Relaxed structures: Ca2MoO5

Films of Ca2MoO5 with (100) faces were cut to different thicknesses. Each has the bulk's composition, and bare surfaces. Indices refer to the conventional cell of the ordered crystal (C2). The in-plane lattice was held at the bulk's, and all atoms relaxed.

Ca2MoO5 (C2), relaxed in r2SCAN:
{"group": "C2", "cell": {"a": 10.414, "b": 4.339, "c": 6.45, "beta": 124.4}, "sites": [["Ca", "4c", 0.1963, 0.0018, 0.7431], ["Mo", "2a", 0, 0.0667, 0], ["O", "2a", 0, 0.4745, 0], ["O", "4c", 0.0454, 0.9775, 0.318], ["O", "4c", 0.2134, 0.0003, 0.1276]]}

The (100) surface of Ca2MoO5 (C2), 4.3 Å film, relaxed in HSE06:
8
Lattice="6.4267 0 0 0 4.3617 0 0 0 16.6666" pbc="T T F"
O 2.296 2.391 6.626
Ca 0.383 1.597 6.953
O 4.767 2.243 7.772
O 2.927 0.075 8.333
Mo 2.927 2.731 8.333
O 1.087 2.243 8.895
Ca 5.471 1.597 9.713
O 3.558 2.391 10.041

The (100) surface of Ca2MoO5 (C2), 4.3 Å film, relaxed in PBEsol:
8
Lattice="6.4322 0 0 0 4.2812 0 0 0 16.6666" pbc="T T F"
O 2.263 2.401 6.612
Ca 0.451 1.458 6.999
O 4.769 2.202 7.754
O 2.929 0.16 8.333
Mo 2.929 2.703 8.333
O 1.089 2.202 8.912
Ca 5.408 1.458 9.668
O 3.596 2.401 10.054

The (100) surface of Ca2MoO5 (C2), 4.3 Å film, relaxed in r2SCAN:
8
Lattice="6.4501 0 0 0 4.339 0 0 0 16.6666" pbc="T T F"
O 2.278 2.423 6.614
Ca 0.432 1.498 6.98
O 4.782 2.234 7.755
O 2.937 0.135 8.333
Mo 2.937 2.742 8.333
O 1.093 2.234 8.911
Ca 5.443 1.498 9.686
O 3.597 2.423 10.052

The (100) surface of Ca2MoO5 (C2), 8.6 Å film, relaxed in HSE06:
16
Lattice="6.4267 0 0 0 4.3617 0 0 0 20.964" pbc="T T F"
O 2.184 2.222 6.698
Ca 0.454 1.054 7.416
O 4.802 2.251 7.826
Mo 3.05 2.634 8.22
O 2.904 0.021 8.267
O 1.259 2.131 9.029
O 3.487 2.458 10.082
Ca 5.819 2.498 10.274
Ca 2.961 0.317 10.69
O 5.293 0.277 10.882
O 1.095 4.311 11.935
Mo 5.731 0.453 12.744
O 5.876 2.202 12.697
O 3.978 0.07 13.138
Ca 1.899 3.235 13.548
O 0.169 0.041 14.266

The (100) surface of Ca2MoO5 (C2), 8.6 Å film, relaxed in PBEsol:
16
Lattice="6.4322 0 0 0 4.2812 0 0 0 20.964" pbc="T T F"
O 2.228 2.201 6.712
Ca 0.688 0.831 7.501
O 4.854 2.224 7.888
O 2.929 0.105 8.309
Mo 3.101 2.601 8.252
O 1.261 2.148 9.031
O 3.489 2.427 10.128
Ca 5.816 2.449 10.217
Ca 2.972 0.309 10.747
O 5.299 0.286 10.836
O 1.095 0.008 11.933
Mo 5.686 0.46 12.712
O 5.859 2.246 12.655
O 3.934 0.083 13.076
Ca 1.667 2.972 13.463
O 0.128 0.06 14.252

The (100) surface of Ca2MoO5 (C2), 8.6 Å film, relaxed in r2SCAN:
16
Lattice="6.4501 0 0 0 4.339 0 0 0 20.964" pbc="T T F"
O 2.228 2.226 6.717
Ca 0.649 0.865 7.492
O 4.856 2.257 7.888
O 2.918 0.078 8.3
Mo 3.099 2.64 8.253
O 1.274 2.151 9.044
O 3.499 2.472 10.131
Ca 5.839 2.499 10.23
Ca 2.974 0.33 10.734
O 5.313 0.303 10.833
O 1.088 4.321 11.92
Mo 5.713 0.47 12.711
O 5.895 2.247 12.664
O 3.956 0.087 13.076
Ca 1.713 3.034 13.472
O 0.135 0.057 14.247

The (100) surface of Ca2MoO5 (C2), 12.9 Å film, relaxed in HSE06:
24
Lattice="6.4267 0 0 0 4.3617 0 0 0 25.2613" pbc="T T F"
O 2.221 2.147 6.714
Ca 0.689 0.742 7.479
O 4.759 2.231 7.893
Mo 3.021 2.59 8.265
O 2.841 4.35 8.344
O 1.188 2.14 8.982
O 3.42 2.34 10.121
Ca 5.726 2.409 10.119
O 5.454 0.208 10.79
Ca 3.012 0.174 10.896
O 1.188 0.049 12.279
Mo 5.854 0.464 12.631
O 5.854 2.221 12.631
O 4.092 0.049 12.982
Ca 2.268 0.174 14.366
O 6.253 0.208 14.471
O 1.861 2.34 15.141
Ca 5.982 2.409 15.142
O 4.093 2.14 16.28
O 2.439 4.35 16.917
Mo 2.259 2.59 16.996
O 0.522 2.231 17.368
Ca 4.591 0.742 17.783
O 3.059 2.147 18.547

The (100) surface of Ca2MoO5 (C2), 12.9 Å film, relaxed in PBEsol:
24
Lattice="6.4322 0 0 0 4.2812 0 0 0 25.2613" pbc="T T F"
O 2.248 2.114 6.722
Ca 0.76 0.681 7.523
O 4.828 2.174 7.906
Mo 3.079 2.533 8.28
O 2.912 0.039 8.369
O 1.214 2.126 8.999
O 3.459 2.293 10.146
Ca 5.758 2.356 10.119
O 5.452 0.2 10.78
Ca 3.031 0.161 10.911
O 1.209 0.049 12.27
Mo 5.859 0.439 12.631
O 5.859 2.222 12.631
O 4.076 0.049 12.991
Ca 2.254 0.161 14.35
O 6.265 0.2 14.482
O 1.826 2.293 15.115
Ca 5.959 2.356 15.142
O 4.071 2.126 16.263
O 2.373 0.039 16.893
Mo 2.206 2.533 16.982
O 0.457 2.174 17.355
Ca 4.525 0.681 17.738
O 3.037 2.114 18.54

The (100) surface of Ca2MoO5 (C2), 12.9 Å film, relaxed in r2SCAN:
24
Lattice="6.4501 0 0 0 4.339 0 0 0 25.2613" pbc="T T F"
O 2.245 2.137 6.727
Ca 0.723 0.707 7.521
O 4.827 2.207 7.904
Mo 3.075 2.571 8.279
O 2.897 0.012 8.365
O 1.221 2.138 9.012
O 3.467 2.331 10.145
Ca 5.774 2.4 10.132
O 5.473 0.213 10.777
Ca 3.027 0.175 10.897
O 1.201 0.039 12.275
Mo 5.875 0.453 12.631
O 5.875 2.231 12.631
O 4.099 0.039 12.986
Ca 2.273 0.175 14.364
O 6.277 0.213 14.485
O 1.832 2.331 15.116
Ca 5.976 2.4 15.129
O 4.079 2.138 16.249
O 2.403 0.012 16.897
Mo 2.225 2.571 16.982
O 0.472 2.207 17.357
Ca 4.577 0.707 17.74
O 3.055 2.137 18.534
